Relaxed structures: Cu2GeSe4

Films of Cu2GeSe4 with (101) faces were cut to different thicknesses. Each has the bulk's composition, and bare surfaces. Indices refer to the conventional cell of the ordered crystal (I-42m). The in-plane lattice was held at the bulk's, and all atoms relaxed.

Cu2GeSe4 (I-42m), relaxed in PBEsol (GPAW):
{"group": "I-42m", "cell": {"a": 5.326, "c": 10.646}, "sites": [["Cu", "4d", 0, 0.5, 0.25], ["Ge", "2b", 0, 0, 0.5], ["Se", "8i", 0.2287, 0.2287, 0.1184]]}

The (101) surface of Cu2GeSe4 (I-42m), 4.8 Å film, relaxed in PBEsol (GPAW):
7
Lattice="6.5206 0.0057 0 -2.179 4.8594 0 0 0 16.7109" pbc="T T F"
Se 4.427 0.432 6.464
Se -1.084 3.822 7.412
Cu 1.211 3.691 7.696
Ge 4.388 1.836 8.355
Cu 0.775 0.577 9.015
Se 2.203 2.378 9.299
Se 5.411 0.873 10.247

The (101) surface of Cu2GeSe4 (I-42m), 9.5 Å film, relaxed in PBEsol (GPAW):
14
Lattice="6.5206 0.0057 0 -2.179 4.8594 0 0 0 21.4717" pbc="T T F"
Se 4.723 0.411 6.454
Cu 1.131 3.82 7.46
Se -1.168 3.927 7.574
Ge 4.363 1.865 8.282
Se 2.134 2.455 9.055
Cu 1.064 0.412 9.497
Se 5.388 0.855 10.208
Se 0.092 4.316 11.263
Cu -1.042 2.386 11.975
Se 3.242 2.952 12.417
Ge 2.199 0.895 13.189
Se -0.003 1.531 13.898
Cu 2.889 4.608 14.012
Se 0.867 4.518 15.018

The (101) surface of Cu2GeSe4 (I-42m), 14.3 Å film, relaxed in PBEsol (GPAW):
21
Lattice="6.5206 0.0057 0 -2.179 4.8594 0 0 0 26.2325" pbc="T T F"
Se 4.645 0.351 6.472
Cu 1.08 3.745 7.492
Se -1.219 3.861 7.576
Ge 4.323 1.803 8.298
Se 2.098 2.393 9.08
Cu 1.031 0.347 9.497
Se 5.37 0.842 10.241
Se 0.132 4.359 11.285
Cu 5.374 2.49 11.906
Se 3.15 3.089 12.393
Ge 2.122 1.041 13.116
Se -0.092 1.635 13.84
Cu 3.217 4.441 14.327
Se 0.967 4.733 14.948
Se 4.451 3.348 15.991
Cu 3.365 1.393 16.735
Se 1.127 1.958 17.153
Ge -2.091 4.764 17.934
Se 4.417 0.551 18.657
Cu 0.795 3.618 18.741
Se -1.221 3.557 19.761
